Relaxed structures: SrTiO3

In SrTiO3, one Sr atom in 7 was replaced by K or Pb. All runs used one cell of 35 atoms, in which the atoms and the lattice relaxed.

K substituting for Sr in SrTiO3 (Pm-3m), 1 in 7, relaxed in PBE (VASP):
{"group": "R-3", "cell": {"a": 14.759, "c": 6.83}, "sites": [["K", "3b", 0, 0, 0.5], ["O", "9d", 0, 0.5, 0.5], ["O", "18f", 0.0243, 0.6204, 0.8304], ["O", "18f", 0.0245, 0.1211, 0.8382], ["O", "18f", 0.0735, 0.8544, 0.4986], ["Sr", "18f", 0.0472, 0.2376, 0.1676], ["Ti", "3a", 0, 0, 0], ["Ti", "18f", 0.0471, 0.2369, 0.6671]]}

Pb substituting for Sr in SrTiO3 (Pm-3m), 1 in 7, relaxed in PBE (VASP):
{"group": "R-3", "cell": {"a": 14.761, "c": 6.833}, "sites": [["O", "9d", 0, 0.5, 0.5], ["O", "18f", 0.0241, 0.6197, 0.8316], ["O", "18f", 0.0242, 0.1199, 0.8352], ["O", "18f", 0.0724, 0.8561, 0.4991], ["Pb", "3b", 0, 0, 0.5], ["Sr", "18f", 0.0475, 0.2376, 0.1676], ["Ti", "3a", 0, 0, 0], ["Ti", "18f", 0.0478, 0.2387, 0.6669]]}
